La3CuPbS7 (P63)

La3CuPbS7 was derived from La3CuSnS7 (P63) by replacing Sn by Pb.

Our DFT code relaxed the cell in HSE06, with our DFT code's soft PAW datasets, plane waves to 420 eV, Gaussian smearing of 0.02 eV, and energies, forces and stresses corrected to twice the k-points along each axis by r2SCAN's change. That geometry also served for r2SCAN+SOC (our DFT code). A copy was also relaxed with r2SCAN (our DFT code) and the machine-learned potential SevenNet-0.

Computing times, on virtual CPUs of a shared Intel Xeon server
Method | k-points | One run
HSE06 (our DFT code) | 2×2×2 | 3 min on 2 CPUs
r2SCAN (our DFT code) | 3×3×4 | 2.2 min on 4 CPUs
r2SCAN+SOC (our DFT code) | 3×3×4 | 3.5 min on 6 CPUs
sX-LDA (VASP) | 2×2×2 | not given
SevenNet-0 | n/a | under 1 s on 1 CPU
One run is the wall time to compute the 24-atom cell from scratch, at fixed geometry with those k-points, plus any analysis of its bands, orbitals and charges, which differs between methods. Semilocal runs correct the energies, forces and stresses of HSE06 (our DFT code) for a coarse k-mesh, and a single run's time leaves them out.

The formation energy's elemental references include the S8 molecule. The HSE06 k-mesh is coarse, which can put its gap about 0.1 eV off.

Property | HSE06 | r2SCAN | r2SCAN+SOC | SevenNet-0
Band gap (eV) | 1.83 | 0.92 | 1.11 | n/a
Formation energy (eV/atom) | −1.631 | −1.714 | n/a | −1.448
Volume per atom (Å³) | 23.87 | 24.09 | n/a | 24.36
Bulk modulus (GPa) | 47 | 49 | n/a | 42
Harmonic-mean electron mass (m_e) | n/a | 0.697 | n/a | n/a
Harmonic-mean hole mass (m_e) | n/a | 1.33 | n/a | n/a

In HSE06 the gap is nearly direct.

At 0 K, PBEsol in our DFT code finds no imaginary vibration at the zone centre.

{"space_group": "P63 (No. 173)", "abc_angstrom": [10.279, 10.279, 6.26], "angles": [90, 90, 120], "sites": [["S", "2b", 0.6667, 0.3333, 0.3115], ["S", "6c", 0.0849, 0.5697, 0.2449], ["S", "6c", 0.2523, 0.1507, 0.0409], ["Cu", "2a", 0, 0, 0.0637], ["Pb", "2b", 0.3333, 0.6667, 0.4218], ["La", "6c", 0.3573, 0.2175, 0.4904]]}

Pb has 4 S at 2.44 to 2.49 Å.